Crystal record: Y5Mo2S12 (C2/m)

This crystal was derived from Y5Mo2O12 (C2/m) by replacing O by S.

How was it computed?
We optimised the atoms and lattice with plane-wave r2SCAN in VASP, keeping the symmetry. For comparison we relaxed it with PBEsol (Quantum ESPRESSO).

Computing times, on virtual CPUs of a shared Intel Xeon server
Method | k-points | One run
r2SCAN (VASP) | 6×6×4 | not given
r2SCAN (GPAW) | 6×6×4 | 40 min on 8 CPUs
PBEsol (Quantum ESPRESSO) | 6×6×4 | not given
One run is the wall time to compute the 19-atom cell from scratch, at fixed geometry with those k-points, plus any analysis of its bands, orbitals and charges, which differs between methods.

The formation energy's elemental references include the S8 molecule. The density of states is a broadened average over interpolated bands, and can be 20% or more from the value at the Fermi level itself.

Where are the atoms?
The crystal is monoclinic (C2/m). Its primitive cell in fractional coordinates:
a, b, c = 8.191, 8.191, 8.855 Å; α, β, γ = 105.96°, 105.96°, 49.84°
S 0.0014 0.0014 0.3016
S 0.9986 0.9986 0.6984
S 0.4958 0.4958 0.312
S 0.5042 0.5042 0.688
S 0.896 0.4007 0.0685
S 0.104 0.5993 0.9315
S 0.5993 0.104 0.9315
S 0.4007 0.896 0.0685
S 0.9108 0.424 0.5853
S 0.0892 0.576 0.4147
S 0.576 0.0892 0.4147
S 0.424 0.9108 0.5853
Y 0 0 0
Y 0.3004 0.3004 0.1437
Y 0.6996 0.6996 0.8563
Y 0.319 0.319 0.6718
Y 0.681 0.681 0.3282
Mo 0.788 0.212 0.5
Mo 0.212 0.788 0.5

What does the calculation predict?
Method | Formation energy (eV/atom) | Volume per atom (Å³) | Density of states within 0.4 eV of E_F (states/eV per atom)
r2SCAN | −1.761 | 22.77 | 0.32
PBEsol | −1.571 | 22.00 | 0.32

It has no band gap in r2SCAN, and the states at the Fermi level are mainly Mo d and S p.